Relaxed structures from a DFT study of Mn on Al's site in AlN (P63mc)

They can include metastable forms and reference structures, such as a clean host or a free molecule. Learned potentials proposed many of the starting structures, and made any amorphous part.

A periodic cell (Al77MnN78, charge +2, atomic moments summing to 1.9 μB), relaxed in r2SCAN:
156
Lattice="10.8748 2.6908 4.9791 6.2141 5.3816 -9.9581 -1.5535 8.0724 9.9581" pbc="T T T"
Al 7.812 6.252 -7.464
N 4.674 6.283 -5.585
N 7.76 6.282 -5.586
N 10.875 6.28 -5.563
Al 4.666 4.483 -4.973
Al 7.768 4.482 -4.97
Al 6.217 7.173 -4.962
Al 9.322 7.176 -4.969
Al 12.425 7.175 -4.966
N 4.663 4.487 -3.076
N 7.77 4.486 -3.074
N 6.217 7.174 -3.073
N 9.32 7.174 -3.073
N 12.431 7.177 -3.07
N 15.537 7.172 -3.076
N 7.766 9.865 -3.075
N 10.876 9.866 -3.074
N 13.981 9.87 -3.076
Al 3.116 3.592 -2.491
Al 6.217 3.588 -2.486
Al 4.664 6.279 -2.48
Al 7.77 6.277 -2.478
Al 10.874 6.279 -2.485
Al 13.973 6.269 -2.478
Al 15.49 8.943 -2.484
Al 6.217 8.967 -2.481
Al 9.321 8.969 -2.485
Al 12.418 8.966 -2.478
N 1.492 0.932 -0.57
N 3.112 3.59 -0.588
N 6.215 3.584 -0.583
N 4.658 6.28 -0.582
N 7.769 6.279 -0.577
N 10.876 6.283 -0.58
N 13.985 6.28 -0.58
N 6.215 8.97 -0.583
N 9.322 8.973 -0.583
N 12.433 8.971 -0.582
N 4.658 11.653 -0.589
N 7.759 11.674 -0.586
N 10.873 11.661 -0.584
N 13.983 11.658 -0.582
Al 3.147 1.829 0.024
Al 1.604 4.501 0.024
Al 4.675 4.492 0.005
Al 7.765 4.485 -0.002
Al 10.876 4.484 -0.03
Al 3.106 7.176 0.004
Al 6.213 7.177 0.005
Al 9.32 7.181 -0.001
Al 12.432 7.179 0
Al 4.658 9.848 0.005
Al 7.769 9.865 0.005
Al 10.877 9.869 0.007
Al 13.984 9.868 0.008
Al 6.201 12.504 0.024
Al 9.324 12.554 0.01
Al 12.426 12.554 0.01
N -0.001 1.794 1.8
N 3.108 1.797 1.903
N 1.558 4.483 1.901
N 4.662 4.485 1.904
N 7.771 4.485 1.912
N 10.875 4.485 1.887
N 3.106 7.174 1.902
N 6.212 7.176 1.904
N 9.321 7.173 1.913
N 12.427 7.171 1.913
N 4.659 9.865 1.902
N 7.765 9.865 1.905
N 10.875 9.864 1.907
N 13.986 9.861 1.904
N 6.211 12.553 1.902
N 9.318 12.558 1.907
N 12.429 12.557 1.909
N 15.539 12.553 1.902
Al 9.327 3.59 2.423
Al 10.873 6.272 2.423
Al 3.117 3.593 2.506
Al 6.213 3.586 2.491
Al 1.557 6.288 2.501
Al 4.659 6.281 2.497
Al 7.758 6.284 2.489
Al 3.107 8.967 2.497
Al 6.212 8.968 2.497
Al 9.321 8.974 2.49
Al 12.429 8.972 2.489
Al 4.66 11.646 2.507
Al 7.776 11.652 2.5
Al 10.874 11.659 2.493
Al 13.982 11.657 2.492
Al 9.332 14.347 2.499
Al 12.425 14.348 2.489
N 0.003 3.573 4.373
N 3.111 3.584 4.395
N 6.23 3.587 4.393
N 9.38 3.622 4.41
N 10.874 6.207 4.409
N 1.554 6.272 4.396
N 4.66 6.275 4.395
N 7.762 6.281 4.391
N 3.108 8.967 4.397
N 6.216 8.971 4.396
N 9.328 8.957 4.393
N 12.418 8.956 4.392
N 4.663 11.66 4.396
N 7.769 11.661 4.396
N 10.873 11.66 4.394
N 13.975 11.659 4.392
N 12.432 14.365 4.392
Al 1.558 4.481 4.986
Al 4.66 4.486 4.987
Al 7.727 4.521 5.005
Mn 10.873 4.484 4.958
Al 3.107 7.173 4.985
Al 6.199 7.184 4.986
Al 9.269 7.192 5.005
Al 1.56 9.866 4.978
Al 4.66 9.864 4.987
Al 7.765 9.868 4.986
Al 10.873 9.87 4.989
Al 9.322 12.558 4.991
Al 12.425 12.555 4.984
Al 13.991 15.194 5.004
N -0.002 7.178 6.892
N 3.105 7.175 6.884
N 6.214 7.174 6.883
N 9.318 7.175 6.882
N 1.551 9.867 6.891
N 4.66 9.866 6.886
N 7.768 9.865 6.885
N 10.876 9.863 6.886
N 9.323 12.557 6.891
N 12.43 12.557 6.883
Al -0.004 8.973 7.401
Al 1.557 6.276 7.469
Al 4.659 6.279 7.476
Al 7.757 6.284 7.487
Al 10.875 6.33 7.473
Al 3.111 8.966 7.469
Al 6.213 8.969 7.475
Al 9.319 8.98 7.479
Al 7.768 11.659 7.473
Al 10.878 11.659 7.473
N 3.09 8.967 9.372
N 6.212 8.965 9.376
N 9.323 8.963 9.378
N 7.765 11.655 9.379
N 10.88 11.656 9.378
Al 9.32 7.17 9.964
Al 4.662 9.863 9.961
Al 7.766 9.858 9.956
Al 10.878 9.86 9.958
N 4.661 9.868 11.862
N 7.769 9.869 11.87
Al 9.322 8.959 12.445

A periodic cell (Al77MnN78, atomic moments summing to 3.7 μB), relaxed in r2SCAN:
156
Lattice="10.8748 2.6908 4.9791 6.2141 5.3816 -9.9581 -1.5535 8.0724 9.9581" pbc="T T T"
Al 7.789 6.267 -7.472
N 4.663 6.28 -5.573
N 7.763 6.281 -5.572
N 10.872 6.276 -5.558
Al 4.66 4.485 -4.974
Al 7.765 4.487 -4.972
Al 6.213 7.177 -4.975
Al 9.32 7.176 -4.973
Al 12.426 7.174 -4.969
N 4.663 4.488 -3.074
N 7.768 4.488 -3.071
N 6.215 7.176 -3.077
N 9.32 7.173 -3.071
N 12.426 7.174 -3.067
N 15.532 7.166 -3.069
N 7.765 9.863 -3.075
N 10.869 9.868 -3.068
N 13.971 9.868 -3.069
Al 3.11 3.59 -2.481
Al 6.215 3.589 -2.482
Al 4.663 6.28 -2.481
Al 7.766 6.28 -2.48
Al 10.873 6.276 -2.476
Al 13.978 6.273 -2.479
Al 6.214 8.968 -2.481
Al 9.319 8.967 -2.481
Al 12.42 8.969 -2.48
Al 15.513 8.957 -2.494
N 1.648 0.844 -0.585
N 3.114 3.592 -0.581
N 6.218 3.589 -0.582
N 4.665 6.28 -0.581
N 7.768 6.279 -0.581
N 10.876 6.273 -0.572
N 13.981 6.278 -0.581
N 6.216 8.966 -0.581
N 9.324 8.963 -0.582
N 12.428 8.968 -0.581
N 7.78 11.64 -0.58
N 4.663 11.654 -0.581
N 10.877 11.657 -0.579
N 13.98 11.661 -0.581
Al 3.135 1.796 0.011
Al 1.568 4.505 0.009
Al 4.666 4.487 0.009
Al 7.767 4.487 0.011
Al 10.876 4.484 0.028
Al 3.115 7.182 0.011
Al 6.216 7.175 0.011
Al 9.322 7.174 0.01
Al 12.43 7.176 0.01
Al 4.663 9.863 0.01
Al 7.772 9.856 0.011
Al 10.874 9.864 0.011
Al 13.981 9.867 0.005
Al 6.226 12.534 0.01
Al 9.324 12.555 0.009
Al 12.428 12.557 0.01
N 0 1.793 1.908
N 3.117 1.797 1.911
N 1.559 4.492 1.909
N 4.66 4.488 1.908
N 7.763 4.487 1.908
N 10.876 4.484 1.948
N 3.11 7.179 1.91
N 6.213 7.176 1.91
N 9.317 7.178 1.908
N 12.433 7.179 1.907
N 4.661 9.865 1.91
N 7.766 9.864 1.91
N 10.874 9.863 1.911
N 13.987 9.867 1.904
N 6.216 12.549 1.91
N 9.321 12.556 1.911
N 12.428 12.553 1.909
N 15.537 12.555 1.905
Al 3.109 3.59 2.499
Al 6.21 3.589 2.504
Al 9.304 3.577 2.504
Al 1.557 6.285 2.499
Al 4.66 6.28 2.501
Al 7.766 6.28 2.501
Al 10.875 6.298 2.503
Al 3.108 8.97 2.501
Al 6.214 8.969 2.501
Al 9.319 8.971 2.504
Al 12.433 8.974 2.501
Al 4.661 11.657 2.5
Al 7.77 11.656 2.501
Al 10.874 11.658 2.5
Al 13.983 11.66 2.498
Al 9.328 14.35 2.501
Al 12.429 14.345 2.504
N 9.226 3.534 4.392
N -0.003 3.585 4.385
N 3.1 3.588 4.398
N 6.189 3.588 4.401
N 1.554 6.28 4.398
N 4.656 6.281 4.401
N 7.759 6.282 4.399
N 10.874 6.388 4.391
N 3.106 8.97 4.4
N 6.211 8.972 4.401
N 9.308 8.987 4.402
N 12.441 8.989 4.399
N 4.66 11.66 4.399
N 7.764 11.665 4.4
N 10.871 11.657 4.399
N 13.985 11.662 4.398
N 12.417 14.331 4.402
Al 1.55 4.485 4.984
Al 4.648 4.487 4.991
Al 7.741 4.486 4.99
Mn 10.876 4.484 4.966
Al 3.105 7.178 4.992
Al 6.208 7.178 4.99
Al 9.305 7.195 4.989
Al 1.555 9.867 4.99
Al 4.659 9.867 4.99
Al 7.76 9.875 4.992
Al 10.873 9.865 4.988
Al 12.424 12.546 4.991
Al 9.32 12.556 4.991
Al 13.972 15.225 4.99
N 0.002 7.17 6.887
N 3.106 7.177 6.891
N 6.21 7.178 6.889
N 9.313 7.182 6.889
N 1.56 9.869 6.887
N 4.663 9.869 6.887
N 7.765 9.871 6.893
N 10.874 9.866 6.891
N 9.321 12.556 6.891
N 12.426 12.551 6.893
Al 1.556 6.273 7.48
Al 4.659 6.279 7.481
Al 7.763 6.281 7.479
Al 10.874 6.303 7.464
Al 0.018 8.96 7.483
Al 3.113 8.971 7.483
Al 6.214 8.971 7.48
Al 9.318 8.974 7.479
Al 7.768 11.663 7.484
Al 10.872 11.659 7.484
N 3.132 8.969 9.38
N 6.221 8.969 9.378
N 9.324 8.97 9.378
N 7.771 11.662 9.387
N 10.873 11.661 9.387
Al 9.319 7.175 9.963
Al 4.673 9.868 9.971
Al 7.771 9.864 9.969
Al 10.876 9.864 9.969
N 4.666 9.868 11.871
N 7.769 9.86 11.867
Al 9.323 8.967 12.457

A periodic cell (Al77MnN78, charge -1, atomic moments summing to 4.5 μB), relaxed in r2SCAN:
156
Lattice="10.8748 2.6908 4.9791 6.2141 5.3816 -9.9581 -1.5535 8.0724 9.9581" pbc="T T T"
Al 7.77 6.28 -7.436
N 10.876 6.277 -5.557
N 4.641 6.268 -5.532
N 7.785 6.27 -5.529
Al 4.654 4.481 -4.963
Al 7.768 4.484 -4.962
Al 6.212 7.179 -4.999
Al 9.326 7.177 -4.963
Al 12.431 7.178 -4.973
N 4.663 4.481 -3.065
N 7.769 4.48 -3.064
N 6.215 7.177 -3.082
N 9.328 7.178 -3.064
N 12.429 7.177 -3.07
N 15.533 7.172 -3.063
N 7.772 9.868 -3.064
N 10.871 9.871 -3.068
N 13.976 9.868 -3.063
Al 3.104 3.586 -2.479
Al 6.214 3.586 -2.478
Al 4.664 6.279 -2.489
Al 7.767 6.281 -2.493
Al 10.879 6.277 -2.481
Al 13.984 6.278 -2.485
Al 6.214 8.969 -2.488
Al 9.323 8.972 -2.477
Al 12.428 8.973 -2.482
Al 15.532 8.969 -2.459
N 3.111 3.59 -0.58
N 6.217 3.586 -0.581
N 4.665 6.28 -0.585
N 7.767 6.281 -0.593
N 10.878 6.275 -0.584
N 13.981 6.275 -0.588
N 6.215 8.966 -0.583
N 9.325 8.964 -0.581
N 12.424 8.97 -0.582
N 7.782 11.637 -0.573
N 4.664 11.66 -0.579
N 10.879 11.657 -0.576
N 13.982 11.66 -0.575
Al 3.119 1.786 0.012
Al 4.661 4.484 0.006
Al 7.768 4.489 0.002
Al 10.878 4.483 0.018
Al 3.115 7.182 0.007
Al 6.217 7.174 0.006
Al 9.322 7.172 0.001
Al 12.431 7.176 0.004
Al 4.664 9.873 0.006
Al 7.772 9.857 0.01
Al 10.874 9.863 0.013
Al 13.976 9.865 0.017
Al 6.228 12.556 0.012
Al 9.322 12.558 0.011
Al 12.431 12.557 0.012
N 3.114 1.795 1.92
N 1.555 4.491 1.915
N 4.659 4.489 1.907
N 7.759 4.493 1.891
N 10.876 4.484 1.912
N 3.11 7.179 1.907
N 6.211 7.177 1.907
N 9.311 7.179 1.89
N 12.439 7.18 1.893
N 4.661 9.867 1.908
N 7.764 9.864 1.91
N 10.873 9.862 1.914
N 13.98 9.87 1.915
N 6.216 12.555 1.919
N 9.321 12.557 1.913
N 12.426 12.554 1.912
N 15.531 12.559 1.916
N 0 1.795 2.092
Al 3.103 3.589 2.498
Al 6.215 3.595 2.503
Al 9.309 3.583 2.503
Al 1.556 6.279 2.497
Al 4.659 6.28 2.502
Al 7.769 6.278 2.498
Al 10.875 6.292 2.501
Al 3.108 8.971 2.497
Al 6.212 8.97 2.501
Al 9.317 8.964 2.504
Al 12.431 8.966 2.506
Al 4.66 11.666 2.498
Al 7.765 11.66 2.5
Al 10.873 11.658 2.5
Al 13.982 11.662 2.504
Al 9.324 14.354 2.501
Al 12.435 14.351 2.507
N 9.185 3.511 4.349
N 10.874 6.434 4.347
N -0.003 3.613 4.426
N 3.098 3.589 4.403
N 6.183 3.591 4.401
N 1.559 6.284 4.397
N 4.656 6.283 4.402
N 7.76 6.282 4.397
N 3.108 8.972 4.395
N 6.21 8.971 4.401
N 9.304 8.989 4.401
N 12.444 8.993 4.403
N 4.66 11.662 4.403
N 7.765 11.663 4.401
N 10.871 11.655 4.398
N 13.985 11.665 4.403
N 12.417 14.326 4.403
Al 1.551 4.493 4.996
Al 4.647 4.488 4.99
Al 7.756 4.476 4.988
Mn 10.875 4.485 5.003
Al 3.105 7.182 4.992
Al 6.215 7.175 4.989
Al 9.323 7.185 4.987
Al 12.425 7.187 4.987
Al 1.553 9.867 4.983
Al 4.658 9.869 4.988
Al 7.762 9.873 4.99
Al 10.872 9.86 4.985
Al 12.424 12.548 4.99
Al 9.321 12.556 4.986
Al 13.971 15.246 4.988
N 0.002 7.165 6.873
N 3.106 7.179 6.893
N 6.212 7.177 6.89
N 9.316 7.179 6.893
N 1.563 9.872 6.872
N 4.664 9.867 6.886
N 7.766 9.869 6.889
N 10.874 9.865 6.887
N 9.322 12.556 6.886
N 12.427 12.552 6.889
Al 1.551 6.28 7.488
Al 4.66 6.281 7.483
Al 7.77 6.277 7.479
Al 10.873 6.282 7.499
Al 0.013 8.963 7.484
Al 3.107 8.976 7.486
Al 6.215 8.97 7.48
Al 9.32 8.966 7.475
Al 7.77 11.661 7.481
Al 10.874 11.657 7.477
N 0.137 8.894 9.329
N 3.139 8.972 9.384
N 6.222 8.969 9.377
N 9.322 8.973 9.371
N 7.77 11.662 9.377
N 10.875 11.659 9.373
Al 9.319 7.183 9.976
Al 4.675 9.868 9.975
Al 7.774 9.866 9.964
Al 10.876 9.864 9.963
N 4.668 9.87 11.875
N 7.77 9.857 11.853
Al 9.323 8.975 12.46

A periodic cell (Al77MnN78, charge +1, atomic moments summing to 2.8 μB), relaxed in r2SCAN:
156
Lattice="10.8748 2.6908 4.9791 6.2141 5.3816 -9.9581 -1.5535 8.0724 9.9581" pbc="T T T"
Al 7.802 6.258 -7.475
N 4.667 6.285 -5.583
N 7.761 6.282 -5.582
N 10.878 6.277 -5.557
Al 4.663 4.486 -4.976
Al 7.767 4.483 -4.974
Al 6.215 7.174 -4.969
Al 9.322 7.175 -4.974
Al 12.426 7.178 -4.965
N 4.658 4.489 -3.076
N 7.766 4.489 -3.074
N 6.211 7.176 -3.076
N 9.316 7.173 -3.074
N 12.427 7.176 -3.066
N 15.537 7.177 -3.076
N 7.763 9.862 -3.079
N 10.871 9.865 -3.07
N 13.973 9.872 -3.072
Al 3.111 3.588 -2.486
Al 6.213 3.589 -2.486
Al 4.66 6.279 -2.48
Al 7.764 6.28 -2.48
Al 10.871 6.278 -2.479
Al 13.977 6.276 -2.479
Al 6.213 8.968 -2.48
Al 9.318 8.967 -2.484
Al 12.417 8.968 -2.476
Al 15.507 8.96 -2.494
N 1.612 0.869 -0.572
N 3.109 3.58 -0.584
N 6.214 3.59 -0.584
N 4.658 6.277 -0.583
N 7.764 6.28 -0.581
N 10.874 6.276 -0.572
N 13.983 6.28 -0.579
N 6.213 8.969 -0.583
N 9.322 8.964 -0.583
N 12.429 8.967 -0.578
N 7.779 11.647 -0.585
N 4.665 11.663 -0.582
N 10.878 11.657 -0.581
N 13.979 11.661 -0.58
Al 3.154 1.797 0.018
Al 1.577 4.485 0.015
Al 4.665 4.488 0.008
Al 7.764 4.488 0.004
Al 10.878 4.481 0.003
Al 3.106 7.173 0.009
Al 6.21 7.177 0.008
Al 9.316 7.175 0.004
Al 12.428 7.175 0.008
Al 4.66 9.859 0.009
Al 7.771 9.857 0.009
Al 10.873 9.865 0.009
Al 13.981 9.869 0.006
Al 6.234 12.517 0.017
Al 9.328 12.552 0.01
Al 12.425 12.558 0.011
N 0.008 1.787 1.836
N 3.119 1.792 1.907
N 1.553 4.48 1.901
N 4.659 4.484 1.907
N 7.764 4.488 1.909
N 10.882 4.478 1.926
N 3.104 7.175 1.907
N 6.209 7.177 1.906
N 9.317 7.174 1.91
N 12.423 7.171 1.917
N 4.66 9.868 1.907
N 7.77 9.862 1.909
N 10.875 9.865 1.909
N 13.982 9.864 1.905
N 6.221 12.547 1.906
N 9.325 12.555 1.909
N 12.429 12.559 1.911
N 15.537 12.557 1.904
Al 3.112 3.587 2.501
Al 6.209 3.586 2.498
Al 9.312 3.593 2.463
Al 1.554 6.283 2.497
Al 4.657 6.28 2.496
Al 7.757 6.284 2.493
Al 10.866 6.28 2.461
Al 3.107 8.97 2.497
Al 6.213 8.97 2.497
Al 9.322 8.971 2.498
Al 12.427 8.971 2.494
Al 4.663 11.655 2.502
Al 7.778 11.652 2.503
Al 10.877 11.658 2.5
Al 13.982 11.659 2.496
Al 9.334 14.345 2.504
Al 12.428 14.351 2.498
N -0.003 3.577 4.375
N 3.106 3.586 4.395
N 6.207 3.59 4.398
N 9.295 3.623 4.404
N 1.551 6.274 4.395
N 4.654 6.28 4.395
N 7.749 6.288 4.394
N 10.836 6.273 4.403
N 3.106 8.968 4.397
N 6.21 8.974 4.396
N 9.318 8.97 4.398
N 12.421 8.956 4.396
N 4.66 11.661 4.396
N 7.769 11.662 4.399
N 10.876 11.659 4.401
N 13.981 11.657 4.396
N 12.434 14.361 4.4
Mn 10.89 4.47 4.929
Al 1.553 4.48 4.981
Al 4.652 4.489 4.989
Al 7.723 4.515 4.999
Al 3.102 7.175 4.988
Al 6.195 7.186 4.989
Al 9.274 7.193 4.998
Al 1.558 9.866 4.986
Al 4.659 9.867 4.988
Al 7.761 9.87 4.99
Al 10.872 9.866 4.99
Al 9.323 12.556 4.993
Al 12.43 12.556 4.989
Al 13.989 15.227 4.996
N 0.003 7.172 6.891
N 3.106 7.174 6.887
N 6.21 7.178 6.888
N 9.312 7.177 6.886
N 1.559 9.866 6.89
N 4.661 9.869 6.887
N 7.767 9.868 6.89
N 10.873 9.865 6.889
N 9.321 12.556 6.895
N 12.428 12.559 6.889
Al 1.56 6.271 7.474
Al 4.659 6.278 7.479
Al 7.756 6.284 7.486
Al 10.869 6.305 7.463
Al 0.019 8.96 7.456
Al 3.116 8.966 7.476
Al 6.213 8.972 7.479
Al 9.318 8.977 7.481
Al 7.764 11.662 7.479
Al 10.875 11.66 7.479
N 3.126 8.965 9.375
N 6.22 8.97 9.38
N 9.322 8.968 9.38
N 7.768 11.661 9.386
N 10.877 11.659 9.384
Al 9.318 7.172 9.963
Al 4.671 9.869 9.967
Al 7.769 9.865 9.967
Al 10.877 9.862 9.965
N 4.665 9.867 11.867
N 7.77 9.872 11.876
Al 9.325 8.966 12.453

A periodic cell (Al31MnN32, charge +2, net moment 2 μB), relaxed in HSE06:
64
Lattice="7.7677 2.6908 -4.9791 -1.5535 8.0724 -4.9791 7.7677 2.6908 4.9791" pbc="T T T"
N 4.66 9.86 -8.045
N 7.761 9.864 -8.05
Al 6.215 8.96 -7.45
N 4.652 6.283 -5.56
N 3.09 8.972 -5.559
N 6.219 8.952 -5.554
N 9.31 8.958 -5.56
N 10.878 11.675 -5.56
N 7.771 6.196 -5.535
Mn 7.764 4.486 -4.99
Al 3.093 7.182 -4.962
Al 4.66 9.861 -4.978
Al 7.764 9.861 -4.97
Al 10.871 9.868 -4.969
Al 4.627 4.523 -4.946
Al 6.164 7.184 -4.947
Al 9.37 7.192 -4.945
Al 12.438 12.505 -4.945
N 7.765 4.486 -3.184
N 1.544 4.48 -3.068
N 4.657 4.488 -3.069
N 10.873 4.49 -3.071
N 3.103 7.178 -3.065
N 6.208 7.176 -3.069
N 9.325 7.178 -3.066
N 12.435 7.173 -3.065
N 4.66 9.875 -3.068
N 7.762 9.875 -3.062
N 10.873 9.867 -3.073
N 13.987 9.861 -3.065
Al 3.101 3.588 -2.483
Al 6.17 3.562 -2.483
Al 9.363 3.562 -2.483
Al 1.556 6.274 -2.482
Al 4.651 6.283 -2.466
Al 7.767 6.329 -2.484
Al 10.882 6.282 -2.471
Al 3.111 8.969 -2.481
Al 6.21 8.973 -2.482
Al 9.324 8.981 -2.482
Al 12.423 8.972 -2.485
Al 10.865 11.651 -2.481
N 1.476 0.941 -0.556
N 3.111 3.59 -0.582
N 6.223 3.587 -0.6
N 9.322 3.586 -0.6
N 4.658 6.279 -0.573
N 7.773 6.271 -0.601
N 10.892 6.282 -0.575
N 14.054 6.316 -0.555
N 6.214 8.963 -0.581
N 9.31 8.981 -0.581
Al 3.14 1.829 0.031
Al 4.668 4.492 0.004
Al 7.773 4.482 -0.015
Al 10.876 4.49 0.009
Al 6.211 7.164 0.004
Al 9.325 7.178 0.002
Al 7.753 9.82 0.031
N 7.765 4.485 1.886
N 10.864 4.484 1.917
Al 6.221 3.592 2.438
Al 9.311 3.593 2.437
Al 7.766 6.269 2.437

A periodic cell (Al31MnN32, charge +1, net moment 3 μB), relaxed in HSE06:
64
Lattice="7.7677 2.6908 -4.9791 -1.5535 8.0724 -4.9791 7.7677 2.6908 4.9791" pbc="T T T"
N 4.66 9.87 -8.051
N 7.768 9.856 -8.045
Al 3.106 8.966 -7.459
Al 6.212 8.966 -7.456
N 4.644 6.287 -5.564
N 7.724 6.266 -5.551
N 3.121 8.974 -5.56
N 6.215 8.967 -5.558
N 9.315 8.956 -5.558
N 10.882 11.671 -5.558
Al 4.622 4.516 -4.956
Mn 7.78 4.476 -5.011
Al 0.012 7.143 -4.956
Al 3.094 7.182 -4.97
Al 6.168 7.189 -4.957
Al 9.338 7.173 -4.959
Al 4.667 9.871 -4.974
Al 7.766 9.861 -4.973
Al 10.87 9.868 -4.972
Al 12.436 12.544 -4.958
N 1.542 4.478 -3.066
N 4.648 4.49 -3.067
N 7.778 4.478 -3.138
N 10.884 4.489 -3.066
N 3.102 7.178 -3.07
N 6.203 7.183 -3.068
N 9.317 7.174 -3.072
N 12.424 7.181 -3.076
N 4.66 9.879 -3.066
N 7.767 9.867 -3.07
N 10.868 9.869 -3.075
N 13.975 9.866 -3.075
Al 3.098 3.584 -2.48
Al 6.186 3.581 -2.493
Al 9.357 3.567 -2.49
Al 1.557 6.273 -2.479
Al 4.651 6.284 -2.474
Al 7.759 6.306 -2.493
Al 10.875 6.281 -2.477
Al 3.113 8.968 -2.479
Al 6.212 8.978 -2.479
Al 9.323 8.971 -2.48
Al 12.418 8.975 -2.485
N 1.602 0.872 -0.56
N 3.107 3.583 -0.58
N 6.222 3.593 -0.598
N 9.321 3.587 -0.592
N 4.655 6.281 -0.579
N 7.765 6.268 -0.598
N 10.874 6.279 -0.579
N 13.966 6.322 -0.571
N 6.217 8.973 -0.579
N 9.323 8.955 -0.58
Al 3.143 1.8 0.023
Al 4.662 4.49 0
Al 7.772 4.482 0.006
Al 10.877 4.488 0.005
Al 6.209 7.171 -0.001
Al 9.318 7.167 0.005
N 7.774 4.479 1.922
N 10.873 4.484 1.909
Al 6.204 3.597 2.466
Al 9.337 3.578 2.488
Al 7.754 6.28 2.464

A periodic cell (Al31MnN32, net moment 4 μB), relaxed in HSE06:
64
Lattice="7.7677 2.6908 -4.9791 -1.5535 8.0724 -4.9791 7.7677 2.6908 4.9791" pbc="T T T"
N 4.657 9.863 -8.051
N 7.77 9.86 -8.047
Al 3.106 8.968 -7.457
Al 6.212 8.97 -7.46
N 4.658 6.279 -5.562
N 7.762 6.379 -5.569
N 3.125 8.972 -5.56
N 6.208 8.986 -5.563
N 9.332 8.979 -5.56
N 10.871 11.645 -5.561
Al 4.636 4.485 -4.971
Mn 7.769 4.484 -4.987
Al 0.01 7.157 -4.968
Al 3.103 7.177 -4.975
Al 6.2 7.196 -4.971
Al 9.327 7.189 -4.972
Al 4.664 9.874 -4.974
Al 7.769 9.863 -4.978
Al 10.875 9.865 -4.968
Al 12.418 12.544 -4.972
N 1.551 4.483 -3.075
N 4.652 4.487 -3.069
N 7.769 4.484 -3.079
N 10.881 4.485 -3.068
N 3.103 7.177 -3.075
N 6.207 7.181 -3.069
N 9.322 7.179 -3.072
N 12.421 7.18 -3.078
N 4.66 9.869 -3.076
N 7.767 9.864 -3.077
N 10.871 9.868 -3.068
N 13.974 9.869 -3.078
Al -0.005 3.606 -2.478
Al 3.101 3.585 -2.483
Al 6.196 3.579 -2.49
Al 9.339 3.576 -2.485
Al 1.557 6.274 -2.479
Al 4.655 6.281 -2.484
Al 7.766 6.298 -2.49
Al 10.872 6.279 -2.48
Al 3.112 8.967 -2.479
Al 6.212 8.975 -2.483
Al 9.321 8.97 -2.478
Al 12.425 8.97 -2.482
N 1.64 0.846 -0.585
N 3.108 3.587 -0.583
N 6.215 3.595 -0.588
N 9.319 3.588 -0.584
N 13.891 6.232 -0.59
N 4.659 6.279 -0.585
N 7.761 6.273 -0.588
N 10.857 6.274 -0.584
N 6.214 8.967 -0.583
N 9.327 8.952 -0.58
Al 3.128 1.793 0.011
Al 4.658 4.489 0.003
Al 7.768 4.484 0.016
Al 10.879 4.484 0.001
Al 6.209 7.175 0.003
Al 9.316 7.167 0.005
N 7.766 4.485 1.937
N 10.876 4.485 1.901
Al 6.195 3.582 2.501
Al 9.336 3.578 2.5

A periodic cell (Al31MnN32, charge -1, net moment 5 μB), relaxed in HSE06:
64
Lattice="7.7677 2.6908 -4.9791 -1.5535 8.0724 -4.9791 7.7677 2.6908 4.9791" pbc="T T T"
N 4.657 9.868 -8.053
N 7.771 9.864 -8.049
Al 3.108 8.971 -7.46
Al 6.212 8.975 -7.462
N 4.659 6.279 -5.561
N 7.763 6.433 -5.617
N 3.131 8.967 -5.564
N 6.205 8.994 -5.567
N 9.335 8.985 -5.565
N 10.867 11.639 -5.565
Mn 7.769 4.483 -4.956
Al 0.014 7.17 -4.978
Al 3.106 7.176 -4.978
Al 6.214 7.193 -4.978
Al 9.314 7.186 -4.979
Al 4.66 9.872 -4.969
Al 7.771 9.861 -4.975
Al 10.875 9.865 -4.97
Al 12.414 12.556 -4.979
N 1.562 4.489 -3.08
N 4.655 4.484 -3.071
N 10.879 4.482 -3.071
N 3.108 7.174 -3.078
N 6.211 7.179 -3.071
N 9.317 7.177 -3.074
N 12.412 7.184 -3.083
N 4.661 9.856 -3.08
N 7.767 9.852 -3.084
N 10.873 9.867 -3.069
N 13.965 9.875 -3.082
N 7.767 4.485 -2.888
Al -0.003 3.599 -2.487
Al 3.104 3.585 -2.483
Al 6.21 3.587 -2.464
Al 9.324 3.586 -2.462
Al 1.556 6.276 -2.482
Al 4.663 6.276 -2.488
Al 7.766 6.281 -2.463
Al 10.868 6.276 -2.483
Al 3.11 8.967 -2.482
Al 6.214 8.971 -2.483
Al 9.32 8.966 -2.481
Al 12.428 8.969 -2.48
N 1.69 0.817 -0.639
N 3.104 3.587 -0.584
N 6.192 3.586 -0.561
N 9.334 3.579 -0.56
N 13.846 6.204 -0.638
N 4.658 6.279 -0.588
N 7.758 6.298 -0.56
N 10.849 6.273 -0.588
N 9.335 8.949 -0.585
N 6.213 8.972 -0.584
Al 3.118 1.784 0.001
Al 4.649 4.488 0.007
Al 7.763 4.487 -0.014
Al 10.88 4.483 0.004
Al 6.205 7.183 0.007
Al 9.316 7.172 0.01
Al 12.413 7.166 0
N 7.766 4.486 1.898
N 10.886 4.491 1.895
Al 6.202 3.584 2.491
Al 9.331 3.581 2.489
